Relaxed structures: CoPt3Ni4Si8

A uniaxial stress strained CoPt3Ni4Si8 along [001]. Positive strain is tensile. Indices refer to the conventional cell of the ordered crystal (Cm). The atoms and the rest of the lattice relaxed, so that the only stress is the imposed one.

CoPt3Ni4Si8 (Cm), relaxed in r2SCAN+rVV10 (VASP):
{"group": "Cm", "cell": {"a": 10.527, "b": 6.822, "c": 5.79, "beta": 90.39}, "sites": [["Co", "2a", 0.1221, 0.5, 0.6967], ["Ni", "2a", 0.1215, 0, 0.6886], ["Ni", "2a", 0.3736, 0.5, 0.8049], ["Ni", "4b", 0.1271, 0.2494, 0.311], ["Pt", "2a", 0.3732, 0, 0.7995], ["Pt", "4b", 0.3757, 0.2609, 0.1938], ["Si", "2a", 0.0436, 0, 0.069], ["Si", "2a", 0.0445, 0.5, 0.082], ["Si", "2a", 0.2762, 0, 0.4121], ["Si", "2a", 0.2774, 0.5, 0.4439], ["Si", "4b", 0.2072, 0.2561, 0.9106], ["Si", "4b", 0.474, 0.2584, 0.5863]]}

CoPt3Ni4Si8 (Cm), -0.5% uniaxial strain along [001], relaxed in PBEsol (VASP):
{"group": "Cm", "cell": {"a": 10.523, "b": 6.848, "c": 5.735, "beta": 90.4}, "sites": [["Co", "2a", 0.1206, 0.5, 0.6949], ["Ni", "2a", 0.1213, 0, 0.6873], ["Ni", "2a", 0.373, 0.5, 0.8068], ["Ni", "4b", 0.1279, 0.2491, 0.3124], ["Pt", "2a", 0.3722, 0, 0.8015], ["Pt", "4b", 0.3765, 0.2611, 0.1921], ["Si", "2a", 0.044, 0, 0.0716], ["Si", "2a", 0.0442, 0.5, 0.0855], ["Si", "2a", 0.2769, 0.5, 0.4418], ["Si", "2a", 0.2769, 0, 0.4097], ["Si", "4b", 0.2075, 0.257, 0.907], ["Si", "4b", 0.4737, 0.2582, 0.5889]]}

CoPt3Ni4Si8 (Cm), -1% uniaxial strain along [001], relaxed in PBEsol (VASP):
{"group": "Cm", "cell": {"a": 10.527, "b": 6.868, "c": 5.706, "beta": 90.4}, "sites": [["Co", "2a", 0.1205, 0.5, 0.6946], ["Ni", "2a", 0.1212, 0, 0.6869], ["Ni", "2a", 0.373, 0.5, 0.8071], ["Ni", "4b", 0.128, 0.2489, 0.3127], ["Pt", "2a", 0.3721, 0, 0.8016], ["Pt", "4b", 0.3765, 0.261, 0.1918], ["Si", "2a", 0.044, 0, 0.0724], ["Si", "2a", 0.0445, 0.5, 0.0864], ["Si", "2a", 0.277, 0, 0.4087], ["Si", "2a", 0.277, 0.5, 0.441], ["Si", "4b", 0.2073, 0.257, 0.9061], ["Si", "4b", 0.4736, 0.2583, 0.5899]]}

CoPt3Ni4Si8 (Cm), -1.5% uniaxial strain along [001], relaxed in PBEsol (VASP):
{"group": "Cm", "cell": {"a": 10.529, "b": 6.89, "c": 5.677, "beta": 90.39}, "sites": [["Co", "2a", 0.1204, 0.5, 0.6942], ["Ni", "2a", 0.121, 0, 0.6866], ["Ni", "2a", 0.3729, 0.5, 0.8075], ["Ni", "4b", 0.1281, 0.2488, 0.313], ["Pt", "2a", 0.372, 0, 0.8017], ["Pt", "4b", 0.3766, 0.2609, 0.1916], ["Si", "2a", 0.0441, 0, 0.0734], ["Si", "2a", 0.0447, 0.5, 0.0874], ["Si", "2a", 0.277, 0, 0.4077], ["Si", "2a", 0.2771, 0.5, 0.4401], ["Si", "4b", 0.2072, 0.257, 0.9052], ["Si", "4b", 0.4735, 0.2583, 0.5909]]}

CoPt3Ni4Si8 (Cm), -1.5% uniaxial strain along [001], relaxed in r2SCAN+rVV10 (VASP):
{"group": "Cm", "cell": {"a": 10.539, "b": 6.879, "c": 5.703, "beta": 90.38}, "sites": [["Co", "2a", 0.1218, 0.5, 0.6957], ["Ni", "2a", 0.1213, 0, 0.6875], ["Ni", "2a", 0.3735, 0.5, 0.806], ["Ni", "4b", 0.1274, 0.2491, 0.3117], ["Pt", "2a", 0.3731, 0, 0.7999], ["Pt", "4b", 0.3759, 0.2607, 0.193], ["Si", "2a", 0.0439, 0, 0.0714], ["Si", "2a", 0.0452, 0.5, 0.0847], ["Si", "2a", 0.2764, 0, 0.4094], ["Si", "2a", 0.2776, 0.5, 0.4418], ["Si", "4b", 0.2066, 0.2561, 0.908], ["Si", "4b", 0.4737, 0.2585, 0.5891]]}

CoPt3Ni4Si8 (Cm), -1.5% uniaxial strain along [001], other dimensions held, relaxed in PBEsol (VASP):
{"group": "Cm", "cell": {"a": 10.518, "b": 6.829, "c": 5.677, "beta": 90.4}, "sites": [["Co", "2a", 0.1199, 0.5, 0.6939], ["Ni", "2a", 0.1213, 0, 0.686], ["Ni", "2a", 0.3727, 0.5, 0.8076], ["Ni", "4b", 0.1282, 0.2489, 0.3133], ["Pt", "2a", 0.3719, 0, 0.802], ["Pt", "4b", 0.3768, 0.2617, 0.1913], ["Si", "2a", 0.0446, 0.5, 0.0868], ["Si", "2a", 0.0446, 0, 0.0721], ["Si", "2a", 0.2769, 0.5, 0.4418], ["Si", "2a", 0.2773, 0, 0.4084], ["Si", "4b", 0.207, 0.2571, 0.9061], ["Si", "4b", 0.4734, 0.2588, 0.5899]]}
